Relaxed structures: Mn3Si

In Mn3Si, one Si atom in 8 was replaced by Ge or Bi. All runs used one cell of 32 atoms, in which the atoms and the lattice relaxed.

Mn3Si (P4/mmm), spin-polarized, relaxed in r2SCAN (doubtful):
{"group": "P4/mmm", "cell": {"a": 3.9, "c": 2.918}, "sites": [["Mn", "1a", 0, 0, 0], ["Mn", "2e", 0, 0.5, 0.5], ["Si", "1c", 0.5, 0.5, 0]]}

Bi substituting for Si in Mn3Si (P4/mmm), 1 in 8, spin-polarized, relaxed in PBEsol (doubtful):
{"group": "I4/mmm", "cell": {"a": 7.956, "c": 11.287}, "sites": [["Bi", "2b", 0, 0, 0.5], ["Mn", "8f", 0.25, 0.25, 0.25], ["Mn", "8h", 0.2437, 0.2437, 0], ["Mn", "16n", 0, 0.2506, 0.1248], ["Mn", "16n", 0, 0.26, 0.3685], ["Si", "2a", 0, 0, 0], ["Si", "4c", 0, 0.5, 0], ["Si", "4d", 0, 0.5, 0.25], ["Si", "4e", 0, 0, 0.243]]}
